Relaxed structures: GaAl3N4

In GaAl3N4, every Al atom was replaced by Sc or In. Each began in the structure of GaAl3N4, and the atoms and the lattice relaxed within its symmetry.

GaAl3N4 (R-3m), relaxed in SCAN (VASP):
{"group": "R-3m", "cell": {"a": 2.883, "c": 28.275}, "sites": [["Al", "3a", 0, 0, 0], ["Al", "6c", 0, 0, 0.2512], ["Ga", "3b", 0, 0, 0.5], ["N", "6c", 0, 0, 0.1225], ["N", "6c", 0, 0, 0.3744]]}

GaSc3N4 (R-3m), relaxed in r2SCAN (VASP):
{"group": "R-3m", "cell": {"a": 3.155, "c": 30.48}, "sites": [["Ga", "3b", 0, 0, 0.5], ["N", "6c", 0, 0, 0.128], ["N", "6c", 0, 0, 0.3763], ["Sc", "3a", 0, 0, 0], ["Sc", "6c", 0, 0, 0.2474]]}

GaSc3N4 (R-3m), relaxed in SCAN (VASP):
{"group": "R-3m", "cell": {"a": 3.147, "c": 30.421}, "sites": [["Ga", "3b", 0, 0, 0.5], ["N", "6c", 0, 0, 0.128], ["N", "6c", 0, 0, 0.3763], ["Sc", "3a", 0, 0, 0], ["Sc", "6c", 0, 0, 0.2473]]}
